Lu2AlGaW2O12 (P-3)

Lu2AlGaW2O12 was built from ScInWO6 (P-31c) by replacing In by Al, then replacing 50% of the Al by Ga in an ordered pattern, then replacing Sc by Lu.

How was it computed?
Structure relaxed by r2SCAN in our DFT code. Also run on that structure: the hybrid HSE06 (our DFT code). Relaxed separately: PBEsol (our DFT code).

Computing times, on virtual CPUs of a shared Intel Xeon server
Method | k-points | One run
r2SCAN (our DFT code) | 5×5×3 | 2 min on 1 CPU
PBEsol (our DFT code) | 5×5×3 | 91 s on 1 CPU
r2SCAN+D3(BJ)-ATM (our DFT code) | 5×5×3 | 86 s on 1 CPU
mBEEF (VASP) | 5×5×3 | not given
HSE06 (our DFT code) | 3×3×2 | 3.1 min on 1 CPU
DD-r2SCANH (our DFT code) | 3×3×2 | 3.7 min on 1 CPU
One run is the wall time to compute the 18-atom cell from scratch, at fixed geometry with those k-points, plus any analysis of its bands, orbitals and charges, which differs between methods. One run of DD-r2SCANH (our DFT code) leaves out the run for its permittivity.

An atom moved by 1.2 Å as the cell relaxed, so its bonds may not be those that it was built with. Spin-orbit coupling is left out of the properties listed below, though the crystal holds W.

What does the calculation predict?
Band gap (eV): r2SCAN gives 3.83, HSE06 gives 4.99, PBEsol gives 3.40
Formation energy (eV/atom): r2SCAN gives −2.768, PBEsol gives −2.602
Volume per atom (Å³): r2SCAN gives 11.17, PBEsol gives 11.17
Mean static permittivity: r2SCAN gives 15.2, PBEsol gives 15.5
Bulk modulus (GPa): PBEsol gives 95
Harmonic-mean electron mass (m_e): r2SCAN gives 1.241, PBEsol gives 1.144

In r2SCAN the gap is indirect; the valence edge is mainly O p; the conduction edge is mainly W d and O p.

What is known of its stability?
At 0 K, r2SCAN finds no imaginary vibration at the zone centre.

Where are the atoms?
{"space_group": "P-3 (No. 147)", "abc_angstrom": [5.189, 5.189, 8.624], "angles": [90, 90, 120], "sites": [["O", "6g", 0.353, 0.2646, 0.3879], ["O", "6g", 0.3412, 0.0355, 0.1257], ["Lu", "2d", 0.3333, 0.6667, 0.4009], ["Ga", "1a", 0, 0, 0], ["Al", "1b", 0, 0, 0.5], ["W", "2d", 0.6667, 0.3333, 0.2165]]}

Lu has 6 O at 2.14 to 2.35 Å; Al has 6 O at 1.91 Å; Ga has 6 O at 2.00 Å.